Trigonal LiNi6Ge4 from first principles

The starting structure is that of LiFe6Ge4 (R-3m), with Fe replaced by Ni.

VASP relaxed the atoms and the lattice in PBE, with PBE PAW potentials (Li_sv, Ni_pv, Ge_d), a 520 eV cutoff, Gaussian smearing of 0.1 eV and 7×7×7 k-points along the computed cell's own vectors. The spins are collinear and spin–orbit coupling is left out, so no moment has an orbital part. An atom's moment is the part within a sphere round it, so the atoms' moments needn't add up to the cell's.

Computing times, on virtual CPUs of a shared Intel Xeon server
Method | k-points | Work | Runs | Total CPU time
PBE (VASP) | 7×7×7 | 1 cell of 11 atoms, relaxed | 6 | 7.5 h
A total includes any relaxation, mostly from another method's geometry, and further runs for band edges, spin states, other properties or references, whose cells and meshes can differ.

The PBE formation energy is against the pure elements, each relaxed by the same method, and has no fitted corrections. In a test on known compounds, such values lay typically 0.05 eV per atom from measured enthalpies, and over 0.18 in one case of ten. It doesn't show whether the crystal is stable against other compounds.

The crystal is trigonal, R-3m (No. 166, hexagonal axes), with a = 5.006 Å, c = 19.182 Å. These and the sites are of the conventional cell, and the computed one has 11 atoms.

Element | Site | Position | Spin moment in PBE (μB)
Li | 3a | 0, 0, 0 | 0.00
Ni | 18h | 0.0050, 0.5025, 0.1022 | 0.00
Ge | 6c | 0, 0, 0.1301 | 0.00
Ge | 6c | 0, 0, 0.3314 | 0.00

Property | Method and value
Net spin moment of the 11-atom cell | PBE gives 0.00 μB
Formation energy | PBE gives −0.322 eV/atom
Volume | PBE gives 12.61 Å³ per atom

In PBE the state given has no atom with a moment of 0.1 μB or more, and no gap or one of under 0.1 eV. Its spins started with sizes of 1.5 μB on Ni. The crystal was first relaxed from a start with parallel spins, and two other patterns of signs were then tried at that geometry. Both ended with much the same moments as the first. An order that wasn't tried may lie lower. The relaxation kept the symmetry of the atoms and their starting spins. Any distortions of under 0.02 Å were then averaged out.